Relaxed structures: PdCoO2

In PdCoO2, one Pd atom in 7 was replaced by Fe or Cu. All runs used one cell of 28 atoms, in which the atoms and the lattice relaxed.

Fe substituting for Pd in PdCoO2 (R-3m), 1 in 7, spin-polarized, relaxed in r2SCAN (doubtful: the run may have ended in a false, metastable or unconverged electronic or spin state):
{"group": "R-3", "cell": {"a": 7.464, "c": 17.76}, "sites": [["Co", "3a", 0, 0, 0], ["Co", "18f", 0.0477, 0.8095, 0.6666], ["Fe", "3b", 0, 0, 0.5], ["O", "6c", 0, 0, 0.3912], ["O", "18f", 0.0468, 0.8082, 0.054], ["O", "18f", 0.0477, 0.8094, 0.2796], ["Pd", "18f", 0.0478, 0.8056, 0.1668]]}

Fe substituting for Pd in PdCoO2 (R-3m), 1 in 7, spin-polarized, relaxed in PBEsol:
{"group": "R-3", "cell": {"a": 7.433, "c": 17.601}, "sites": [["Co", "3a", 0, 0, 0], ["Co", "18f", 0.0477, 0.8099, 0.6663], ["Fe", "3b", 0, 0, 0.5], ["O", "6c", 0, 0, 0.3929], ["O", "18f", 0.0462, 0.8077, 0.0541], ["O", "18f", 0.0478, 0.8098, 0.2797], ["Pd", "18f", 0.0478, 0.8063, 0.1668]]}

Fe substituting for Pd in PdCoO2 (R-3m), 1 in 7, spin-polarized, relaxed in r2SCAN+rVV10 (doubtful: the run may have ended in a false, metastable or unconverged electronic or spin state):
{"group": "R-3", "cell": {"a": 7.433, "c": 17.732}, "sites": [["Co", "3b", 0, 0, 0.5], ["Co", "18f", 0.0477, 0.2381, 0.1666], ["Fe", "3a", 0, 0, 0], ["O", "6c", 0, 0, 0.1086], ["O", "18f", 0.0468, 0.2386, 0.5541], ["O", "18f", 0.0478, 0.2384, 0.7794], ["Pd", "18f", 0.0478, 0.2421, 0.6668]]}

Cu substituting for Pd in PdCoO2 (R-3m), 1 in 7, relaxed in r2SCAN:
{"group": "R-3", "cell": {"a": 7.468, "c": 17.672}, "sites": [["Co", "3a", 0, 0, 0], ["Co", "18f", 0.0477, 0.8103, 0.6659], ["Cu", "3b", 0, 0, 0.5], ["O", "6c", 0, 0, 0.3914], ["O", "18f", 0.046, 0.808, 0.0541], ["O", "18f", 0.0475, 0.81, 0.2797], ["Pd", "18f", 0.0459, 0.807, 0.1668]]}

Cu substituting for Pd in PdCoO2 (R-3m), 1 in 7, relaxed in PBEsol:
{"group": "R-3", "cell": {"a": 7.438, "c": 17.561}, "sites": [["Co", "3b", 0, 0, 0.5], ["Co", "18f", 0.0477, 0.2375, 0.166], ["Cu", "3a", 0, 0, 0], ["O", "6c", 0, 0, 0.109], ["O", "18f", 0.0464, 0.2382, 0.5542], ["O", "18f", 0.0477, 0.2377, 0.7796], ["Pd", "18f", 0.0467, 0.2391, 0.6668]]}

Cu substituting for Pd in PdCoO2 (R-3m), 1 in 7, relaxed in r2SCAN+rVV10:
{"group": "R-3", "cell": {"a": 7.436, "c": 17.646}, "sites": [["Co", "3b", 0, 0, 0.5], ["Co", "18f", 0.0477, 0.2374, 0.1659], ["Cu", "3a", 0, 0, 0], ["O", "6c", 0, 0, 0.1084], ["O", "18f", 0.046, 0.238, 0.5543], ["O", "18f", 0.0475, 0.2375, 0.7796], ["Pd", "18f", 0.0461, 0.2391, 0.6668]]}

Cu substituting for Pd in PdCoO2 (R-3m), 1 in 7, relaxed in HSE06:
{"group": "R-3", "cell": {"a": 7.478, "c": 17.548}, "sites": [["Co", "3b", 0, 0, 0.5], ["Co", "18f", 0.0478, 0.2374, 0.1659], ["Cu", "3a", 0, 0, 0], ["O", "6c", 0, 0, 0.1093], ["O", "18f", 0.0456, 0.2377, 0.5541], ["O", "18f", 0.0472, 0.2374, 0.7797], ["Pd", "18f", 0.0439, 0.2374, 0.6668]]}
